Relaxed structures from a DFT study of As on O's site in SnO2 (P42/mnm)

They can include metastable forms and reference structures, such as a clean host or a free molecule. Learned potentials proposed many of the starting structures, and made any amorphous part.

A periodic cell (AsO47Sn24, charge +2, net moment 1 μB), relaxed in HSE06:
72
Lattice="9.5187 0 0 0 9.5187 0 0 0 9.6027" pbc="T T T"
Sn 4.76 0.015 0.001
O 6.243 1.524 0.003
O 8.578 2.989 0.023
Sn 0.061 4.949 0.022
As 0.549 1.935 0.119
O 3.804 0.947 1.578
O 8.523 0.855 1.643
O 5.756 3.853 1.585
O 1.052 4.089 1.645
O 3.832 5.626 1.601
O 8.502 5.636 1.59
Sn 2.438 7.143 1.62
Sn 7.047 7.103 1.63
O 0.954 8.596 1.589
O 5.695 8.652 1.601
Sn 7.09 2.312 1.676
Sn 2.486 2.537 1.712
Sn 4.73 0.009 3.213
O 1.442 1.508 3.199
O 6.152 1.482 3.245
O 8.103 3.271 3.174
Sn 4.795 4.777 3.222
Sn 9.506 4.805 3.223
O 6.187 6.243 3.225
O 1.431 6.282 3.207
O 3.329 8.05 3.201
O 8.084 8.024 3.169
Sn 0.019 9.506 3.197
O 3.382 3.312 3.289
O 3.77 0.889 4.803
O 8.584 0.902 4.777
Sn 2.338 2.361 4.81
Sn 7.171 2.392 4.795
O 0.926 3.86 4.809
O 5.764 3.881 4.794
O 3.844 5.68 4.801
O 8.558 5.661 4.813
Sn 2.384 7.126 4.801
Sn 7.155 7.176 4.791
O 0.959 8.628 4.793
O 5.694 8.619 4.793
O 6.129 1.496 6.334
O 3.378 3.308 6.327
O 1.43 1.512 6.437
O 8.109 3.246 6.43
Sn 4.805 4.762 6.375
Sn 9.513 4.772 6.403
O 1.456 6.223 6.405
O 6.186 6.235 6.366
O 3.336 8.041 6.388
O 8.088 7.992 6.405
Sn 4.74 9.516 6.378
Sn 9.509 9.511 6.364
O 8.412 0.736 7.896
Sn 7.097 2.271 7.918
Sn 2.504 2.504 7.903
O 0.963 8.559 7.923
O 3.8 0.93 8.022
O 5.768 3.836 8.014
O 1.013 3.955 8.028
O 3.838 5.615 7.991
O 8.527 5.616 8.025
Sn 2.455 7.131 7.97
Sn 7.052 7.095 7.955
O 5.686 8.642 7.995
Sn 9.423 9.119 9.524
O 3.361 3.267 9.598
Sn 4.789 4.745 9.596
O 6.144 6.233 9.594
O 1.452 6.366 9.59
O 7.973 7.876 9.593
O 3.339 8.059 9.596

A periodic cell (AsO47Sn24, charge +1), relaxed in HSE06:
72
Lattice="9.5187 0 0 0 9.5187 0 0 0 9.6027" pbc="T T T"
O 3.817 0.932 1.585
O 5.798 3.855 1.59
O 1.072 4.114 1.633
O 3.839 5.626 1.606
O 8.496 5.608 1.576
Sn 2.439 7.142 1.622
Sn 7.052 7.09 1.635
O 0.947 8.574 1.627
O 5.702 8.646 1.598
O 8.396 0.715 1.684
Sn 7.133 2.289 1.671
Sn 2.448 2.502 1.692
Sn 4.747 0.014 3.211
O 1.417 1.503 3.218
O 6.143 1.509 3.248
O 8.137 3.24 3.175
Sn 0.001 4.803 3.207
Sn 4.793 4.754 3.214
O 6.168 6.241 3.229
O 1.438 6.287 3.213
O 3.349 8.047 3.203
O 8.094 7.971 3.189
Sn 9.517 9.5 3.211
O 3.377 3.287 3.261
O 3.785 0.89 4.799
O 8.551 0.868 4.799
Sn 2.337 2.359 4.798
Sn 7.176 2.388 4.798
O 0.949 3.889 4.799
O 5.766 3.881 4.799
O 8.544 5.641 4.799
O 3.835 5.661 4.799
Sn 2.395 7.142 4.799
Sn 7.147 7.164 4.799
O 0.954 8.625 4.799
O 5.707 8.629 4.799
O 6.143 1.509 6.35
O 3.377 3.286 6.336
Sn 4.748 0.014 6.386
O 1.417 1.502 6.377
O 8.137 3.24 6.421
Sn 0.002 4.802 6.392
Sn 4.793 4.753 6.383
O 6.168 6.24 6.368
O 1.438 6.288 6.385
O 3.349 8.046 6.395
O 8.094 7.971 6.41
Sn 0 9.5 6.387
O 8.398 0.716 7.914
Sn 7.133 2.289 7.927
Sn 2.448 2.5 7.906
O 3.818 0.932 8.011
O 5.799 3.856 8.007
O 1.074 4.114 7.966
O 3.839 5.627 7.991
O 8.495 5.607 8.022
Sn 2.439 7.142 7.976
Sn 7.052 7.089 7.962
O 0.947 8.574 7.972
O 5.703 8.646 8
Sn 4.763 0.025 9.6
O 6.25 1.543 9.6
As 0.705 1.89 9.6
O 8.67 2.945 9.599
O 3.401 3.266 9.6
Sn 4.793 4.73 9.6
Sn 0.078 4.929 9.6
O 6.128 6.24 9.6
O 1.443 6.38 9.6
O 7.999 7.85 9.6
O 3.348 8.059 9.6
Sn 9.388 9.172 9.6

A periodic cell (AsO47Sn24, net moment 1 μB), relaxed in HSE06:
72
Lattice="9.5187 0 0 0 9.5187 0 0 0 9.6027" pbc="T T T"
As 1.05 1.697 -0.001
O 8.447 0.78 1.647
O 3.898 0.937 1.608
Sn 7.143 2.357 1.612
O 5.724 3.856 1.624
O 1.011 4.003 1.631
O 3.849 5.672 1.615
O 8.55 5.667 1.601
Sn 2.397 7.128 1.613
Sn 7.075 7.079 1.639
O 0.875 8.507 1.633
O 5.684 8.578 1.602
Sn 2.543 2.497 1.704
Sn 4.778 0.001 3.208
Sn 9.516 0.001 3.199
O 1.46 1.467 3.217
O 6.193 1.488 3.223
O 8.108 3.275 3.189
Sn 0.006 4.784 3.205
Sn 4.792 4.78 3.221
O 1.467 6.239 3.223
O 6.202 6.228 3.24
O 8.066 8.024 3.193
O 3.317 8.074 3.195
O 3.366 3.32 3.292
O 3.831 0.907 4.798
O 8.582 0.901 4.799
Sn 2.335 2.337 4.799
Sn 7.162 2.388 4.799
O 0.937 3.854 4.799
O 5.742 3.874 4.799
O 3.853 5.705 4.799
O 8.583 5.67 4.799
Sn 2.39 7.162 4.799
Sn 7.171 7.165 4.799
O 0.922 8.609 4.799
O 5.703 8.604 4.799
O 3.366 3.32 6.306
Sn 4.779 0.001 6.389
Sn 9.516 0.001 6.399
O 1.46 1.466 6.38
O 6.193 1.488 6.374
O 8.108 3.276 6.409
Sn 0.007 4.783 6.393
Sn 4.792 4.78 6.376
O 1.467 6.239 6.374
O 6.203 6.228 6.358
O 8.066 8.025 6.404
O 3.317 8.073 6.403
O 8.447 0.78 7.95
Sn 2.544 2.495 7.893
O 3.899 0.935 7.988
Sn 7.144 2.357 7.985
O 5.724 3.856 7.974
O 1.011 4.003 7.968
O 3.849 5.672 7.982
O 8.551 5.667 7.997
Sn 2.397 7.128 7.984
Sn 7.076 7.079 7.959
O 0.876 8.507 7.965
O 5.684 8.578 7.995
O 6.216 1.471 9.6
O 3.434 3.331 9.6
O 8.125 3.257 9.6
Sn 0.009 4.806 9.601
Sn 4.803 4.766 9.6
O 6.174 6.207 9.6
O 1.446 6.273 9.6
O 7.942 7.893 9.6
O 3.296 8.081 9.6
Sn 9.331 9.196 9.601
Sn 4.78 9.512 9.6

A periodic cell (AsO47Sn24, charge -1), relaxed in HSE06:
72
Lattice="9.5187 0 0 0 9.5187 0 0 0 9.6027" pbc="T T T"
Sn 4.745 0.029 0.001
As 1.914 0.81 0.002
O 8.07 3.292 0
Sn 4.758 4.816 0
Sn 9.501 4.774 0
O 1.471 6.195 -0.001
O 6.227 6.179 0.001
O 3.408 7.919 -0.001
O 7.935 8.002 0
Sn 7.113 2.384 1.617
O 5.68 3.845 1.61
O 0.911 3.892 1.613
O 3.858 5.704 1.644
O 8.582 5.699 1.604
Sn 2.361 7.128 1.612
Sn 7.094 7.107 1.631
O 5.666 8.559 1.601
O 8.512 0.889 1.665
O 4.123 1.098 1.677
Sn 2.44 2.492 1.657
O 0.761 8.394 1.683
Sn 4.803 0.013 3.21
O 1.472 1.436 3.235
O 8.064 3.334 3.194
Sn 0.005 4.781 3.208
Sn 4.77 4.763 3.217
O 1.515 6.168 3.234
O 6.228 6.188 3.225
O 3.278 8.117 3.186
O 8.007 8.072 3.213
Sn 0.011 9.499 3.206
O 6.279 1.454 3.252
O 3.281 3.355 3.259
O 3.868 0.939 4.801
O 8.63 0.917 4.801
Sn 2.349 2.34 4.802
Sn 7.195 2.396 4.802
O 0.89 3.816 4.801
O 5.691 3.833 4.801
O 3.886 5.733 4.801
O 8.608 5.705 4.8
Sn 7.143 7.145 4.801
Sn 2.408 7.161 4.801
O 0.899 8.548 4.801
O 5.656 8.56 4.802
O 3.281 3.353 6.345
Sn 4.803 0.012 6.392
O 1.47 1.437 6.366
O 6.273 1.459 6.352
O 8.065 3.334 6.409
Sn 0.004 4.783 6.394
Sn 4.769 4.762 6.386
O 1.512 6.171 6.368
O 6.228 6.187 6.377
O 3.279 8.114 6.414
O 8.008 8.07 6.389
Sn 0.011 9.498 6.396
O 8.509 0.887 7.936
O 4.11 1.088 7.927
Sn 2.431 2.491 7.946
O 0.766 8.398 7.92
Sn 7.115 2.385 7.986
O 5.682 3.846 7.993
O 0.91 3.895 7.988
O 3.859 5.705 7.958
O 8.581 5.699 7.998
Sn 2.362 7.128 7.989
Sn 7.093 7.106 7.972
O 5.667 8.56 8.002
O 6.305 1.407 9.601
O 3.32 3.458 9.601
Sn 9.235 9.44 9.602

A periodic cell (AsO47Sn24, charge +5), relaxed in DD-RSH-CAM:
72
Lattice="9.5187 0 0 0 9.5187 0 0 0 9.6027" pbc="T T T"
Sn 4.747 0.039 0
O 6.194 1.529 0
As 9.426 1.636 0.003
O 8.311 3.071 0.001
O 3.212 3.252 0
Sn 4.762 4.746 0
Sn 0.083 4.757 0
O 6.181 6.186 0
O 1.459 6.338 0
Sn 0.165 7.867 0
O 3.323 8.052 0
O 7.808 8.11 0
O 8.625 1.027 1.437
O 8.703 5.836 1.493
O 3.811 0.96 1.591
O 0.94 3.816 1.578
O 5.655 3.842 1.593
O 3.874 5.625 1.605
Sn 6.983 7.132 1.633
O 1.008 8.544 1.622
O 5.604 8.626 1.61
Sn 6.994 2.37 1.678
Sn 2.531 2.507 1.739
Sn 2.606 7.153 1.698
O 1.459 1.479 3.14
O 8.058 3.348 3.137
O 8.058 8.127 3.125
Sn 4.761 0.033 3.241
Sn 0.012 4.813 3.202
O 1.523 6.205 3.171
O 6.262 6.218 3.237
Sn 0.042 9.507 3.2
O 6.246 1.445 3.251
O 3.34 3.358 3.295
Sn 4.813 4.782 3.254
O 3.344 8.091 3.268
O 3.813 0.953 4.802
O 8.67 0.956 4.801
Sn 2.33 2.378 4.801
Sn 7.226 2.425 4.801
O 0.881 3.837 4.801
O 5.75 3.847 4.801
O 3.887 5.718 4.801
O 8.645 5.757 4.802
Sn 2.376 7.114 4.802
Sn 7.199 7.227 4.801
O 0.928 8.592 4.802
O 5.716 8.63 4.801
O 3.34 3.358 6.307
Sn 4.814 4.782 6.348
O 3.345 8.091 6.335
Sn 4.762 0.033 6.362
O 6.248 1.444 6.353
Sn 0.012 4.811 6.401
O 1.525 6.203 6.432
O 6.263 6.218 6.366
Sn 0.042 9.508 6.403
O 1.457 1.48 6.462
O 8.059 3.347 6.466
O 8.058 8.128 6.478
Sn 6.994 2.37 7.926
Sn 2.532 2.506 7.863
Sn 2.606 7.153 7.904
O 3.811 0.96 8.012
O 0.94 3.813 8.027
O 5.657 3.842 8.01
O 3.874 5.625 7.998
Sn 6.984 7.132 7.97
O 1.007 8.542 7.98
O 5.604 8.625 7.994
O 8.703 5.834 8.109
O 8.628 1.028 8.168

A periodic cell (AsO47Sn24, charge +4, net moment 1 μB), relaxed in DD-RSH-CAM:
72
Lattice="9.5187 0 0 0 9.5187 0 0 0 9.6027" pbc="T T T"
O 1.425 6.206 0.001
Sn 9.385 9.373 0.006
O 5.987 1.577 0.137
As 1.421 2.116 1.493
O 3.797 0.605 1.584
O 8.571 0.868 1.61
Sn 7.257 2.388 1.607
Sn 4.208 2.472 1.555
O 0.776 3.723 1.614
O 5.629 3.858 1.575
O 8.595 5.623 1.605
O 3.842 5.689 1.585
Sn 2.343 7.12 1.6
Sn 7.168 7.079 1.613
O 5.747 8.523 1.599
O 0.923 8.646 1.595
O 1.287 1.533 3.142
O 5.992 1.573 3.052
O 3.468 3.322 3.197
O 8.052 3.275 3.218
O 1.421 6.211 3.193
O 6.256 6.251 3.224
O 3.291 7.977 3.207
O 8.076 8.003 3.202
Sn 4.801 9.323 3.233
Sn 9.476 4.79 3.258
Sn 4.757 4.956 3.269
Sn 9.455 9.435 3.255
O 3.804 0.877 4.726
Sn 2.425 2.394 4.729
O 8.512 0.908 4.791
Sn 7.078 2.401 4.811
O 0.964 3.829 4.77
O 5.725 3.925 4.774
O 3.822 5.745 4.837
O 8.596 5.652 4.843
Sn 2.323 7.148 4.823
Sn 7.202 7.154 4.84
O 5.73 8.608 4.841
O 0.923 8.66 4.826
O 3.397 3.33 6.277
Sn 4.706 0.011 6.39
Sn 9.513 0.094 6.424
O 1.495 1.527 6.378
O 6.139 1.503 6.416
O 8.077 3.249 6.409
Sn 0.024 4.69 6.403
Sn 4.815 4.816 6.368
O 1.416 6.213 6.414
O 6.246 6.257 6.391
O 3.253 8.091 6.403
O 8.124 8.083 6.426
Sn 2.566 2.503 7.846
O 3.801 5.715 7.919
Sn 7.078 2.419 8.002
O 5.699 3.922 7.989
O 8.605 5.627 7.973
Sn 7.178 7.122 7.956
Sn 2.329 7.155 7.98
O 5.717 8.608 7.954
O 3.778 0.894 8.063
O 8.566 0.947 8.088
O 0.979 3.752 8.067
O 0.951 8.714 8.05
O 3.461 3.325 9.509
Sn 4.752 4.974 9.498
O 8.054 3.28 9.598
Sn 9.484 4.789 9.568
O 6.252 6.25 9.578
O 3.306 7.962 9.587
O 8.042 7.965 9.598
Sn 4.807 9.311 9.566

A periodic cell (AsO47Sn24, charge +3), relaxed in DD-RSH-CAM:
72
Lattice="9.5187 0 0 0 9.5187 0 0 0 9.6027" pbc="T T T"
Sn 4.73 0.045 0.01
As 0.159 1.231 0.013
O 6.187 1.51 0.011
O 3.24 3.255 0.009
O 8.077 3.28 0.011
Sn 4.773 4.725 0.01
Sn 9.461 4.783 0.011
O 6.143 6.202 0.01
O 1.298 6.458 0.01
O 7.927 7.947 0.011
O 3.238 8.072 0.01
Sn 0.313 8.285 0.01
O 8.681 1.107 1.512
O 3.756 0.951 1.596
Sn 7.075 2.436 1.63
O 5.642 3.849 1.622
O 0.943 3.9 1.582
O 3.835 5.6 1.597
O 8.584 5.723 1.607
Sn 7.02 7.113 1.638
O 5.617 8.623 1.599
Sn 2.46 2.53 1.722
Sn 2.549 7.099 1.717
O 1.018 8.438 1.858
Sn 0.016 0.004 3.234
Sn 4.763 0.04 3.227
O 1.438 1.503 3.169
O 6.239 1.471 3.205
O 8.047 3.344 3.199
Sn 9.509 4.8 3.221
O 1.539 6.153 3.229
O 6.21 6.245 3.246
O 8.024 8.138 3.155
O 3.328 3.343 3.284
Sn 4.794 4.776 3.255
O 3.392 8.041 3.266
O 3.812 0.947 4.812
O 8.628 0.948 4.811
Sn 2.338 2.387 4.811
Sn 7.17 2.409 4.812
O 0.874 3.827 4.811
O 5.716 3.843 4.812
O 3.874 5.695 4.811
O 8.619 5.764 4.812
Sn 2.385 7.129 4.811
Sn 7.164 7.224 4.812
O 0.938 8.615 4.811
O 5.721 8.671 4.811
O 3.329 3.344 6.337
Sn 0.017 0.005 6.389
Sn 4.764 0.04 6.396
O 6.242 1.469 6.419
O 8.048 3.343 6.425
Sn 4.794 4.777 6.367
Sn 9.51 4.8 6.402
O 1.54 6.152 6.394
O 6.211 6.245 6.378
O 3.392 8.041 6.357
O 1.438 1.505 6.453
O 8.024 8.139 6.469
O 1.017 8.438 7.764
Sn 2.463 2.531 7.899
Sn 2.549 7.099 7.907
O 3.757 0.951 8.026
Sn 7.075 2.436 7.995
O 5.643 3.848 8.001
O 0.943 3.898 8.042
O 3.836 5.6 8.025
O 8.584 5.722 8.016
Sn 7.021 7.113 7.986
O 5.617 8.623 8.024
O 8.684 1.11 8.112

A periodic cell (AsO47Sn24, charge +2, net moment 1 μB), relaxed in DD-RSH-CAM:
72
Lattice="9.5187 0 0 0 9.5187 0 0 0 9.6027" pbc="T T T"
O 6.276 1.508 0.02
O 8.539 2.971 0.049
O 3.318 3.273 0.018
Sn 0.081 4.926 0.001
As 0.381 1.797 0.416
O 3.825 0.954 1.582
O 5.712 3.871 1.595
O 1.026 4.062 1.636
O 3.833 5.64 1.596
O 8.532 5.656 1.567
Sn 2.44 7.143 1.613
Sn 7.059 7.106 1.614
O 0.922 8.568 1.587
O 5.678 8.634 1.592
O 8.655 1.111 1.731
Sn 7.052 2.386 1.69
Sn 2.498 2.531 1.728
O 8.064 8.066 3.146
Sn 4.74 0.008 3.211
O 1.495 1.486 3.232
O 6.18 1.473 3.232
O 8.039 3.354 3.197
Sn 4.783 4.8 3.233
Sn 9.509 4.817 3.218
O 6.203 6.24 3.213
O 1.453 6.271 3.197
O 3.324 8.056 3.197
Sn 0.046 9.502 3.199
O 3.37 3.335 3.293
O 8.585 0.907 4.744
O 3.808 0.911 4.803
Sn 2.356 2.379 4.83
Sn 7.166 2.396 4.796
O 0.916 3.865 4.801
O 5.726 3.856 4.795
O 3.852 5.673 4.814
O 8.582 5.695 4.807
Sn 2.393 7.121 4.794
Sn 7.148 7.178 4.783
O 0.94 8.6 4.777
O 5.69 8.617 4.787
Sn 9.492 0.002 6.316
O 6.163 1.479 6.344
Sn 4.744 0.007 6.38
O 1.423 1.488 6.402
O 3.338 3.292 6.392
O 8.095 3.258 6.427
Sn 4.8 4.721 6.386
Sn 9.515 4.783 6.396
O 1.49 6.204 6.387
O 6.186 6.209 6.359
O 3.355 8.033 6.37
O 8.06 8.004 6.394
O 0.998 8.509 7.809
O 8.469 0.745 7.867
Sn 7.125 2.257 7.925
Sn 2.402 2.452 7.948
Sn 2.491 7.103 7.943
Sn 7.035 7.082 7.945
O 3.815 0.93 8.022
O 5.768 3.816 8.03
O 0.982 3.974 8.017
O 3.863 5.611 7.995
O 8.539 5.647 8.022
O 5.675 8.63 7.994
Sn 0.012 8.994 9.399
Sn 4.761 0.017 9.598
Sn 4.775 4.737 9.596
O 6.153 6.219 9.594
O 1.434 6.394 9.571
O 7.96 7.923 9.575
O 3.316 8.07 9.585

A periodic cell (AsO47Sn24, charge +1), relaxed in DD-RSH-CAM:
72
Lattice="9.5187 0 0 0 9.5187 0 0 0 9.6027" pbc="T T T"
O 3.835 0.942 1.584
O 5.78 3.841 1.59
O 1.056 4.103 1.638
O 3.853 5.638 1.607
O 8.52 5.633 1.574
Sn 2.437 7.142 1.623
Sn 7.055 7.09 1.636
O 0.922 8.551 1.629
O 5.688 8.634 1.598
O 8.412 0.735 1.696
Sn 7.125 2.283 1.68
Sn 2.454 2.505 1.7
Sn 4.746 0.011 3.212
O 1.435 1.489 3.223
O 8.113 3.257 3.177
Sn 0.002 4.804 3.208
Sn 4.793 4.756 3.214
O 6.184 6.226 3.226
O 1.455 6.277 3.215
O 8.071 7.984 3.192
O 3.334 8.057 3.202
Sn 9.515 9.498 3.215
O 6.156 1.491 3.253
O 3.365 3.3 3.264
O 3.8 0.898 4.799
O 8.567 0.882 4.799
Sn 2.338 2.359 4.798
Sn 7.173 2.388 4.799
O 0.934 3.881 4.799
O 5.748 3.871 4.799
O 3.851 5.673 4.799
O 8.561 5.657 4.799
Sn 2.396 7.141 4.799
Sn 7.144 7.162 4.799
O 0.939 8.612 4.799
O 5.686 8.613 4.799
O 6.156 1.491 6.344
O 3.365 3.3 6.333
Sn 4.746 0.011 6.385
O 1.435 1.489 6.373
O 8.113 3.257 6.42
Sn 0.003 4.804 6.391
Sn 4.793 4.756 6.384
O 6.184 6.226 6.371
O 1.455 6.277 6.383
O 8.071 7.985 6.406
O 3.334 8.057 6.396
Sn 9.516 9.497 6.383
O 8.414 0.735 7.901
Sn 7.126 2.283 7.917
Sn 2.454 2.504 7.897
O 3.836 0.942 8.012
O 5.781 3.841 8.008
O 1.057 4.104 7.961
O 3.853 5.639 7.99
O 8.519 5.632 8.023
Sn 2.437 7.142 7.975
Sn 7.055 7.09 7.962
O 0.922 8.551 7.97
O 5.688 8.633 8
Sn 4.765 0.021 9.6
O 6.273 1.532 9.6
As 0.705 1.896 9.6
O 8.693 2.941 9.599
O 3.385 3.281 9.6
Sn 4.79 4.73 9.6
Sn 0.087 4.931 9.6
O 6.147 6.221 9.6
O 1.468 6.361 9.6
O 7.976 7.873 9.6
O 3.331 8.073 9.6
Sn 9.385 9.17 9.601

A periodic cell (AsO47Sn24, net moment 1 μB), relaxed in DD-RSH-CAM:
72
Lattice="9.5187 0 0 0 9.5187 0 0 0 9.6027" pbc="T T T"
O 8.46 0.789 1.649
O 3.912 0.944 1.61
Sn 7.143 2.357 1.611
O 5.712 3.85 1.624
O 0.996 3.994 1.632
O 3.856 5.678 1.617
O 8.557 5.673 1.6
Sn 2.395 7.128 1.613
Sn 7.075 7.079 1.639
O 0.86 8.496 1.633
O 5.675 8.573 1.604
Sn 2.552 2.504 1.716
Sn 4.78 0.002 3.209
O 1.47 1.463 3.221
O 6.205 1.482 3.223
O 8.095 3.285 3.189
Sn 0.006 4.786 3.206
Sn 4.795 4.784 3.223
O 1.475 6.236 3.223
O 6.212 6.223 3.239
O 8.053 8.029 3.195
O 3.308 8.078 3.194
Sn 9.514 9.517 3.2
O 3.36 3.331 3.297
O 3.841 0.913 4.798
O 8.591 0.907 4.799
Sn 2.337 2.339 4.799
Sn 7.162 2.389 4.799
O 0.928 3.852 4.799
O 5.732 3.869 4.799
O 3.862 5.711 4.799
O 8.592 5.677 4.799
Sn 2.39 7.162 4.799
Sn 7.17 7.164 4.799
O 0.913 8.604 4.799
O 5.694 8.598 4.799
O 3.361 3.331 6.301
Sn 4.78 0.001 6.388
O 1.47 1.462 6.376
O 6.205 1.482 6.374
O 8.095 3.284 6.408
Sn 0.006 4.785 6.392
Sn 4.795 4.784 6.375
O 1.475 6.236 6.374
O 6.212 6.223 6.359
O 8.053 8.029 6.403
O 3.308 8.078 6.404
Sn 9.514 9.516 6.398
O 8.46 0.789 7.948
Sn 2.553 2.503 7.881
O 3.913 0.943 7.986
Sn 7.143 2.357 7.986
O 5.713 3.85 7.974
O 0.996 3.994 7.967
O 3.856 5.678 7.981
O 8.557 5.673 7.998
Sn 2.395 7.127 7.985
Sn 7.075 7.079 7.958
O 0.86 8.496 7.965
O 5.675 8.572 7.994
O 6.226 1.464 9.6
As 1.095 1.665 9.602
O 3.422 3.341 9.6
O 8.113 3.261 9.6
Sn 0.007 4.803 9.601
Sn 4.8 4.767 9.6
O 6.181 6.199 9.6
O 1.455 6.264 9.6
O 7.923 7.896 9.6
O 3.289 8.085 9.6
Sn 9.317 9.186 9.6
Sn 4.783 9.511 9.6

A periodic cell (AsO47Sn24, charge -1), relaxed in DD-RSH-CAM:
72
Lattice="9.5187 0 0 0 9.5187 0 0 0 9.6027" pbc="T T T"
Sn 4.745 0.026 0.001
As 1.893 0.855 0
O 6.282 1.433 -0.001
O 8.07 3.291 0
O 3.333 3.446 -0.001
Sn 4.766 4.805 0
Sn 9.498 4.778 0
O 1.457 6.208 -0.001
O 6.221 6.185 0
O 3.388 7.936 0
O 7.942 7.987 0
Sn 9.235 9.43 -0.001
Sn 7.115 2.384 1.617
O 5.685 3.849 1.617
O 0.915 3.913 1.616
O 3.857 5.695 1.64
O 8.575 5.692 1.607
Sn 2.364 7.127 1.612
Sn 7.094 7.102 1.635
O 5.678 8.558 1.598
O 8.498 0.872 1.665
O 4.098 1.05 1.682
Sn 2.444 2.511 1.677
O 0.785 8.42 1.69
Sn 4.805 0.003 3.213
O 1.459 1.452 3.244
O 6.274 1.461 3.248
O 8.069 3.324 3.196
Sn 0.003 4.782 3.212
Sn 4.775 4.769 3.217
O 1.504 6.182 3.231
O 6.226 6.196 3.229
O 3.294 8.088 3.191
O 8.016 8.057 3.212
Sn 0.011 9.499 3.209
O 3.295 3.35 3.265
O 3.87 0.929 4.801
O 8.62 0.909 4.801
Sn 2.35 2.337 4.801
Sn 7.186 2.392 4.802
O 0.899 3.832 4.801
O 5.695 3.844 4.801
O 3.88 5.718 4.801
O 8.602 5.697 4.8
Sn 7.149 7.147 4.801
Sn 2.403 7.156 4.801
O 0.906 8.56 4.801
O 5.674 8.573 4.802
O 3.294 3.349 6.338
Sn 4.804 0.003 6.391
O 1.458 1.452 6.357
O 6.271 1.463 6.356
O 8.07 3.324 6.407
Sn 0.002 4.784 6.39
Sn 4.774 4.768 6.385
O 1.502 6.183 6.371
O 6.225 6.196 6.373
O 3.294 8.086 6.41
O 8.016 8.057 6.391
Sn 0.01 9.499 6.392
O 8.496 0.871 7.937
O 4.09 1.045 7.922
Sn 2.438 2.513 7.925
O 0.787 8.422 7.912
Sn 7.116 2.385 7.986
O 0.913 3.915 7.985
O 5.686 3.85 7.986
O 3.857 5.695 7.962
O 8.575 5.693 7.996
Sn 2.364 7.127 7.991
Sn 7.093 7.102 7.968
O 5.678 8.559 8.006

A periodic cell (AsO47Sn24, charge +5), relaxed in r2SCAN:
72
Lattice="9.5187 0 0 0 9.5187 0 0 0 9.6027" pbc="T T T"
Sn 4.749 0.035 0
O 6.191 1.511 0
As 9.481 1.625 0.003
O 8.311 3.075 0.001
O 3.217 3.263 -0.001
Sn 4.762 4.723 0
Sn 0.063 4.769 0
O 6.185 6.171 0
O 1.458 6.339 0
Sn 0.142 7.903 0
O 3.334 8.059 0
O 7.771 8.184 0
O 8.639 0.984 1.439
O 8.691 5.857 1.5
O 3.797 0.954 1.586
O 0.933 3.808 1.573
O 5.673 3.83 1.593
O 3.861 5.609 1.601
Sn 6.976 7.128 1.633
O 1.048 8.606 1.601
O 5.599 8.62 1.614
Sn 7.012 2.348 1.669
Sn 2.526 2.509 1.738
Sn 2.611 7.161 1.69
O 1.443 1.483 3.136
O 8.076 3.342 3.124
O 8.06 8.13 3.113
Sn 4.754 0.038 3.242
Sn 0.004 4.816 3.2
O 1.506 6.207 3.153
O 6.262 6.206 3.247
Sn 0.042 9.508 3.193
O 6.258 1.425 3.255
O 3.343 3.362 3.3
Sn 4.814 4.775 3.251
O 3.341 8.098 3.276
O 3.801 0.966 4.802
O 8.672 0.963 4.801
Sn 2.324 2.382 4.801
Sn 7.237 2.426 4.802
O 0.875 3.835 4.801
O 5.761 3.833 4.801
O 3.875 5.719 4.801
O 8.638 5.768 4.802
Sn 2.364 7.104 4.801
Sn 7.195 7.236 4.802
O 0.927 8.583 4.801
O 5.718 8.629 4.801
O 6.262 1.422 6.349
O 3.345 3.362 6.302
O 3.341 8.098 6.327
Sn 4.755 0.037 6.361
Sn 0.005 4.814 6.403
Sn 4.815 4.776 6.351
O 1.509 6.204 6.449
O 6.263 6.206 6.356
Sn 0.042 9.509 6.409
O 1.441 1.486 6.466
O 8.077 3.341 6.478
O 8.06 8.13 6.49
Sn 7.014 2.348 7.935
Sn 2.527 2.509 7.863
Sn 2.611 7.16 7.912
O 3.798 0.954 8.016
O 0.932 3.804 8.032
O 5.675 3.831 8.009
O 3.862 5.609 8.001
Sn 6.977 7.127 7.97
O 1.047 8.603 8
O 5.598 8.619 7.989
O 8.69 5.854 8.102
O 8.644 0.986 8.165

A periodic cell (AsO47Sn24, charge +3), relaxed in r2SCAN:
72
Lattice="9.5187 0 0 0 9.5187 0 0 0 9.6027" pbc="T T T"
Sn 4.724 0.042 0.01
As 0.224 1.244 0.01
O 6.191 1.493 0.011
O 3.256 3.258 0.009
O 8.082 3.288 0.012
Sn 4.785 4.702 0.011
Sn 9.462 4.8 0.011
O 6.144 6.196 0.012
O 1.306 6.446 0.01
O 7.899 8.022 0.011
O 3.234 8.083 0.01
Sn 0.31 8.308 0.007
O 8.696 1.087 1.505
O 3.736 0.942 1.594
Sn 7.09 2.42 1.627
O 5.654 3.831 1.628
O 0.94 3.902 1.577
O 3.834 5.585 1.59
O 8.584 5.753 1.606
Sn 7.013 7.12 1.637
O 5.608 8.615 1.6
Sn 2.447 2.524 1.712
Sn 2.555 7.093 1.71
O 1.032 8.45 1.863
O 8.016 8.154 3.146
Sn 0.007 0.012 3.227
Sn 4.755 0.043 3.226
O 1.423 1.502 3.168
O 6.247 1.452 3.204
O 8.055 3.348 3.194
Sn 9.505 4.806 3.219
O 1.54 6.138 3.223
O 3.329 3.344 3.282
Sn 4.794 4.772 3.253
O 6.209 6.238 3.254
O 3.397 8.04 3.271
O 3.8 0.955 4.812
O 8.621 0.96 4.81
Sn 2.333 2.393 4.811
Sn 7.173 2.409 4.812
O 0.866 3.821 4.811
O 5.717 3.827 4.812
O 3.863 5.697 4.812
O 8.62 5.781 4.812
Sn 2.376 7.127 4.812
Sn 7.166 7.233 4.814
O 0.933 8.609 4.81
O 5.724 8.673 4.811
O 3.33 3.345 6.339
Sn 0.007 0.013 6.392
Sn 4.756 0.043 6.395
O 6.25 1.45 6.42
O 8.055 3.348 6.43
Sn 4.794 4.772 6.37
Sn 9.506 4.805 6.403
O 1.542 6.136 6.401
O 6.209 6.239 6.372
O 3.398 8.04 6.352
O 1.42 1.506 6.454
O 8.016 8.155 6.479
O 1.033 8.449 7.756
Sn 2.449 2.525 7.909
Sn 2.557 7.093 7.913
O 3.739 0.943 8.028
Sn 7.09 2.42 7.998
O 5.654 3.83 7.996
O 0.94 3.9 8.047
O 3.836 5.585 8.033
O 8.585 5.752 8.018
Sn 7.013 7.12 7.99
O 5.608 8.615 8.023
O 8.699 1.091 8.115
